Relaxed structures: HfSn

The crystal structure of HfSn was changed from P213 to CuPt type or CsCl type. The composition was held, and the atoms and the lattice relaxed within each structure's symmetry.

HfSn (R-3m), relaxed in PBEsol (VASP):
{"group": "R-3m", "cell": {"a": 3.191, "c": 14.692}, "sites": [["Hf", "3a", 0, 0, 0], ["Sn", "3b", 0, 0, 0.5]]}

HfSn (Pm-3m), unstable to distortion according to a learned potential, relaxed in PBEsol (VASP):
{"group": "Pm-3m", "cell": {"a": 3.498}, "sites": [["Hf", "1a", 0, 0, 0], ["Sn", "1b", 0.5, 0.5, 0.5]]}
